Relaxed structures: HfZrTi2Ni4Si4

A uniaxial stress strained HfZrTi2Ni4Si4 along [100]. Positive strain is tensile. Indices refer to the conventional cell of the ordered crystal (Cm). The atoms and the rest of the lattice relaxed, so that the only stress is the imposed one.

HfZrTi2Ni4Si4 (Cm), relaxed in PBEsol (VASP):
{"group": "Cm", "cell": {"a": 6.965, "b": 7.336, "c": 6.922, "beta": 104.57}, "sites": [["Hf", "2a", 0.449, 0, 0.7956], ["Ni", "2a", 0.2961, 0.5, 0.1902], ["Ni", "2a", 0.2993, 0, 0.1912], ["Ni", "4b", 0.2303, 0.2497, 0.9212], ["Si", "2a", 0.1144, 0.5, 0.4591], ["Si", "2a", 0.1151, 0, 0.4588], ["Si", "4b", 0.3669, 0.25, 0.4678], ["Ti", "4b", 0.0416, 0.2497, 0.1664], ["Zr", "2a", 0.4485, 0.5, 0.7944]]}

HfZrTi2Ni4Si4 (Cm), +0.8% uniaxial strain along [100], relaxed in r2SCAN (VASP):
{"group": "Cm", "cell": {"a": 7.102, "b": 7.212, "c": 7.067, "beta": 104.57}, "sites": [["Hf", "2a", 0.449, 0, 0.7863], ["Ni", "2a", 0.2998, 0.5, 0.1986], ["Ni", "2a", 0.3025, 0, 0.2126], ["Ni", "4b", 0.2321, 0.2462, 0.9281], ["Si", "2a", 0.1128, 0, 0.4572], ["Si", "2a", 0.1157, 0.5, 0.4568], ["Si", "4b", 0.365, 0.2511, 0.4597], ["Ti", "4b", 0.0408, 0.2511, 0.1632], ["Zr", "2a", 0.4445, 0.5, 0.7865]]}

HfZrTi2Ni4Si4 (Cm), +0.8% uniaxial strain along [100], relaxed in PBEsol (VASP):
{"group": "Cm", "cell": {"a": 7.021, "b": 7.29, "c": 6.926, "beta": 104.68}, "sites": [["Hf", "2a", 0.4488, 0, 0.7943], ["Ni", "2a", 0.2977, 0.5, 0.1925], ["Ni", "2a", 0.2989, 0, 0.1943], ["Ni", "4b", 0.2306, 0.2496, 0.9224], ["Si", "2a", 0.1146, 0.5, 0.4592], ["Si", "2a", 0.1149, 0, 0.4586], ["Si", "4b", 0.3665, 0.2499, 0.466], ["Ti", "4b", 0.0414, 0.2505, 0.1654], ["Zr", "2a", 0.4482, 0.5, 0.7935]]}

HfZrTi2Ni4Si4 (Cm), +1.6% uniaxial strain along [100], relaxed in r2SCAN (VASP):
{"group": "Cm", "cell": {"a": 7.159, "b": 7.055, "c": 7.124, "beta": 104.36}, "sites": [["Hf", "2a", 0.4733, 0, 0.7853], ["Ni", "2a", 0.2723, 0.5, 0.1122], ["Ni", "2a", 0.3155, 0, 0.2652], ["Ni", "4b", 0.2329, 0.1917, 0.9313], ["Si", "2a", 0.1119, 0, 0.4739], ["Si", "2a", 0.1264, 0.5, 0.4527], ["Si", "4b", 0.3687, 0.261, 0.464], ["Ti", "4b", 0.0412, 0.2462, 0.1666], ["Zr", "2a", 0.415, 0.5, 0.787]]}

HfZrTi2Ni4Si4 (Cm), +1.6% uniaxial strain along [100], relaxed in PBEsol (VASP):
{"group": "Cm", "cell": {"a": 7.077, "b": 7.248, "c": 6.927, "beta": 104.8}, "sites": [["Hf", "2a", 0.449, 0, 0.7936], ["Ni", "2a", 0.2978, 0.5, 0.1938], ["Ni", "2a", 0.2997, 0, 0.1967], ["Ni", "4b", 0.2308, 0.2492, 0.9232], ["Si", "2a", 0.1148, 0, 0.459], ["Si", "2a", 0.1148, 0.5, 0.4592], ["Si", "4b", 0.3662, 0.25, 0.4647], ["Ti", "4b", 0.0412, 0.2503, 0.1646], ["Zr", "2a", 0.4478, 0.5, 0.7928]]}

HfZrTi2Ni4Si4 (Cm), +2.4% uniaxial strain along [100], relaxed in r2SCAN (VASP):
{"group": "Cm", "cell": {"a": 7.215, "b": 7.044, "c": 7.093, "beta": 104.54}, "sites": [["Hf", "2a", 0.4739, 0, 0.7851], ["Ni", "2a", 0.2729, 0.5, 0.1147], ["Ni", "2a", 0.3158, 0, 0.2674], ["Ni", "4b", 0.2331, 0.1905, 0.9309], ["Si", "2a", 0.112, 0, 0.4746], ["Si", "2a", 0.1263, 0.5, 0.4524], ["Si", "4b", 0.3686, 0.2627, 0.4627], ["Ti", "4b", 0.0409, 0.2461, 0.1655], ["Zr", "2a", 0.414, 0.5, 0.7876]]}

HfZrTi2Ni4Si4 (Cm), +2.4% uniaxial strain along [100], relaxed in PBEsol (VASP):
{"group": "Cm", "cell": {"a": 7.132, "b": 7.21, "c": 6.926, "beta": 104.92}, "sites": [["Hf", "2a", 0.4495, 0, 0.7931], ["Ni", "2a", 0.2979, 0.5, 0.1941], ["Ni", "2a", 0.3002, 0, 0.1995], ["Ni", "4b", 0.231, 0.2483, 0.924], ["Si", "2a", 0.1145, 0, 0.4593], ["Si", "2a", 0.1151, 0.5, 0.4592], ["Si", "4b", 0.3659, 0.2502, 0.4635], ["Ti", "4b", 0.041, 0.2503, 0.1638], ["Zr", "2a", 0.447, 0.5, 0.7923]]}

HfZrTi2Ni4Si4 (Cm), +2.4% uniaxial strain along [100], other dimensions held, relaxed in r2SCAN (VASP):
{"group": "Cm", "cell": {"a": 7.215, "b": 7.248, "c": 7.078, "beta": 104.77}, "sites": [["Hf", "2a", 0.4724, 0, 0.783], ["Ni", "2a", 0.2721, 0.5, 0.112], ["Ni", "2a", 0.3167, 0, 0.274], ["Ni", "4b", 0.2341, 0.1941, 0.9301], ["Si", "2a", 0.1058, 0, 0.4705], ["Si", "2a", 0.1296, 0.5, 0.451], ["Si", "4b", 0.3684, 0.2622, 0.4642], ["Ti", "4b", 0.0409, 0.2477, 0.1658], ["Zr", "2a", 0.4167, 0.5, 0.7893]]}

HfZrTi2Ni4Si4 (Cm), +2.4% uniaxial strain along [100], other dimensions held, relaxed in PBEsol (VASP):
{"group": "Cm", "cell": {"a": 7.132, "b": 7.336, "c": 6.932, "beta": 104.91}, "sites": [["Hf", "2a", 0.4491, 0, 0.7942], ["Ni", "2a", 0.2979, 0.5, 0.1945], ["Ni", "2a", 0.2998, 0, 0.1975], ["Ni", "4b", 0.231, 0.2492, 0.9239], ["Si", "2a", 0.1146, 0, 0.458], ["Si", "2a", 0.1146, 0.5, 0.4584], ["Si", "4b", 0.3661, 0.25, 0.464], ["Ti", "4b", 0.041, 0.2503, 0.1641], ["Zr", "2a", 0.448, 0.5, 0.7934]]}
